Relaxed structures: TiRuFeGe

Films of TiRuFeGe with (110) faces were cut to different thicknesses. Each has the bulk's composition, and bare surfaces. The in-plane lattice was held at the bulk's, and all atoms relaxed.

The (110) surface of TiRuFeGe (F-43m), 4.2 Å film, spin-polarized, relaxed in r2SCAN (doubtful):
8
Lattice="5.907 0 0 0 4.1769 0 0 0 15.0791" pbc="T T F"
Ti 2.994 2.088 6.383
Ge 5.89 2.088 6.353
Fe 4.532 0 6.63
Ru 1.352 0 6.653
Fe 1.578 2.088 8.449
Ru 4.305 2.088 8.426
Ti 0.041 0 8.696
Ge 2.936 0 8.726

The (110) surface of TiRuFeGe (F-43m), 4.2 Å film, spin-polarized, relaxed in PBEsol (doubtful):
8
Lattice="5.8805 0 0 0 4.1581 0 0 0 15.0791" pbc="T T F"
Ge 5.817 2.079 6.375
Ti 2.995 2.079 6.459
Ru 1.364 0 6.601
Fe 4.525 0 6.705
Fe 1.585 2.079 8.374
Ru 4.304 2.079 8.478
Ti 0.055 0 8.62
Ge 2.877 0 8.704

The (110) surface of TiRuFeGe (F-43m), 4.2 Å film, spin-polarized, relaxed in r2SCAN+rVV10 (doubtful):
8
Lattice="5.8917 0 0 0 4.1661 0 0 0 15.0791" pbc="T T F"
Ge 5.876 2.083 6.343
Ti 2.979 2.083 6.37
Fe 4.523 0 6.634
Ru 1.351 0 6.66
Fe 1.578 2.083 8.445
Ru 4.297 2.083 8.42
Ti 0.033 0 8.709
Ge 2.93 0 8.736

The (110) surface of TiRuFeGe (F-43m), 6.2 Å film, spin-polarized, relaxed in r2SCAN (doubtful):
12
Lattice="5.907 0 0 0 4.1769 0 0 0 17.1581" pbc="T T F"
Ge 5.889 2.088 6.362
Ru 1.428 0 6.539
Fe 4.519 0 6.49
Ti 2.919 2.088 6.484
Ti 0.027 0 8.579
Ge 2.923 0 8.579
Fe 1.514 2.088 8.579
Ru 4.421 2.088 8.579
Ru 1.428 0 10.619
Fe 4.519 0 10.668
Ti 2.919 2.088 10.675
Ge 5.889 2.088 10.796

The (110) surface of TiRuFeGe (F-43m), 6.2 Å film, spin-polarized, relaxed in PBEsol (doubtful):
12
Lattice="5.8805 0 0 0 4.1581 0 0 0 17.1581" pbc="T T F"
Ge 5.837 2.079 6.384
Ti 2.936 2.079 6.491
Ru 1.41 0 6.58
Fe 4.493 0 6.623
Ti 0.01 0 8.579
Ge 2.94 0 8.579
Fe 1.53 2.079 8.579
Ru 4.392 2.079 8.579
Fe 4.493 0 10.535
Ru 1.41 0 10.578
Ti 2.936 2.079 10.667
Ge 5.837 2.079 10.774

The (110) surface of TiRuFeGe (F-43m), 6.2 Å film, spin-polarized, relaxed in r2SCAN+rVV10 (doubtful):
12
Lattice="5.8917 0 0 0 4.1661 0 0 0 17.1581" pbc="T T F"
Ge 5.873 2.083 6.365
Ru 1.425 0 6.541
Fe 4.506 0 6.495
Ti 2.913 2.083 6.481
Ti 0.026 0 8.579
Ge 2.915 0 8.579
Fe 1.51 2.083 8.579
Ru 4.41 2.083 8.579
Ru 1.425 0 10.617
Fe 4.506 0 10.663
Ti 2.913 2.083 10.677
Ge 5.873 2.083 10.793

The (110) surface of TiRuFeGe (F-43m), 8.3 Å film, relaxed in r2SCAN (doubtful: the cells may be in different spin or electronic states, so their differences needn't come from the stated change):
16
Lattice="5.907 0 0 0 4.1769 0 0 0 19.2372" pbc="T T F"
Ge 5.844 2.088 6.391
Ru 1.41 0 6.549
Ti 2.975 2.088 6.492
Fe 4.507 0 6.644
Ge 2.949 0 8.548
Fe 1.504 2.088 8.526
Ti 0.011 0 8.589
Ru 4.428 2.088 8.576
Ti 2.964 2.088 10.648
Ru 1.475 0 10.661
Fe 4.458 0 10.711
Ge 5.903 2.088 10.69
Fe 1.553 2.088 12.593
Ti 0.021 0 12.746
Ru 4.363 2.088 12.688
Ge 2.891 0 12.847

The (110) surface of TiRuFeGe (F-43m), 8.3 Å film, relaxed in PBEsol:
16
Lattice="5.8805 0 0 0 4.1581 0 0 0 19.2372" pbc="T T F"
Ge 5.823 2.079 6.391
Ti 2.961 2.079 6.485
Ru 1.398 0 6.568
Fe 4.493 0 6.668
Fe 1.501 2.079 8.527
Ti 0.01 0 8.601
Ge 2.933 0 8.563
Ru 4.405 2.079 8.57
Ti 2.95 2.079 10.637
Ru 1.465 0 10.667
Fe 4.441 0 10.71
Ge 5.873 2.079 10.674
Fe 1.552 2.079 12.569
Ru 4.338 2.079 12.669
Ti 0.02 0 12.752
Ge 2.882 0 12.846

The (110) surface of TiRuFeGe (F-43m), 8.3 Å film, relaxed in r2SCAN+rVV10 (doubtful: the cells may be in different spin or electronic states, so their differences needn't come from the stated change):
16
Lattice="5.8917 0 0 0 4.1661 0 0 0 19.2372" pbc="T T F"
Ge 5.829 2.083 6.394
Ti 2.968 2.083 6.49
Ru 1.406 0 6.554
Fe 4.495 0 6.648
Fe 1.5 2.083 8.529
Ti 0.011 0 8.593
Ge 2.941 0 8.552
Ru 4.417 2.083 8.577
Ti 2.957 2.083 10.645
Ru 1.471 0 10.66
Fe 4.445 0 10.708
Ge 5.887 2.083 10.685
Fe 1.549 2.083 12.589
Ti 0.022 0 12.747
Ru 4.352 2.083 12.683
Ge 2.884 0 12.843

The (110) surface of TiRuFeGe (F-43m), 10.4 Å film, relaxed in r2SCAN (doubtful: the cells may be in different spin or electronic states, so their differences needn't come from the stated change):
20
Lattice="5.907 0 0 0 4.1769 0 0 0 21.3163" pbc="T T F"
Ge 5.845 2.088 6.386
Ru 1.409 0 6.549
Ti 2.973 2.088 6.485
Fe 4.51 0 6.632
Ge 2.95 0 8.545
Fe 1.499 2.088 8.542
Ti 0.005 0 8.575
Ru 4.417 2.088 8.571
Ru 1.497 0 10.658
Fe 4.435 0 10.658
Ge 0.004 2.088 10.658
Ti 2.965 2.088 10.658
Ti 0.005 0 12.742
Ru 4.417 2.088 12.745
Ge 2.95 0 12.771
Fe 1.499 2.088 12.774
Fe 4.51 0 14.684
Ru 1.409 0 14.767
Ti 2.973 2.088 14.832
Ge 5.845 2.088 14.931

The (110) surface of TiRuFeGe (F-43m), 10.4 Å film, relaxed in PBEsol:
20
Lattice="5.8805 0 0 0 4.1581 0 0 0 21.3163" pbc="T T F"
Ge 5.822 2.079 6.389
Ti 2.959 2.079 6.486
Ru 1.394 0 6.568
Fe 4.498 0 6.658
Ti 0.004 0 8.582
Ge 2.935 0 8.557
Fe 1.497 2.079 8.551
Ru 4.396 2.079 8.576
Ru 1.486 0 10.658
Fe 4.417 0 10.658
Ge 0.003 2.079 10.658
Ti 2.951 2.079 10.658
Ti 0.004 0 12.734
Ru 4.396 2.079 12.741
Ge 2.935 0 12.759
Fe 1.497 2.079 12.765
Ru 1.394 0 14.748
Fe 4.498 0 14.658
Ti 2.959 2.079 14.83
Ge 5.822 2.079 14.927

The (110) surface of TiRuFeGe (F-43m), 10.4 Å film, relaxed in r2SCAN+rVV10 (doubtful: the cells may be in different spin or electronic states, so their differences needn't come from the stated change):
20
Lattice="5.8917 0 0 0 4.1661 0 0 0 21.3163" pbc="T T F"
Ge 5.83 2.083 6.392
Ti 2.966 2.083 6.485
Ru 1.405 0 6.556
Fe 4.498 0 6.639
Ge 2.942 0 8.55
Fe 1.495 2.083 8.547
Ti 0.005 0 8.581
Ru 4.405 2.083 8.575
Ru 1.492 0 10.658
Fe 4.424 0 10.658
Ge 0.004 2.083 10.658
Ti 2.957 2.083 10.658
Ti 0.005 0 12.736
Ru 4.405 2.083 12.741
Ge 2.942 0 12.766
Fe 1.495 2.083 12.769
Fe 4.498 0 14.677
Ru 1.405 0 14.761
Ti 2.966 2.083 14.831
Ge 5.83 2.083 14.924
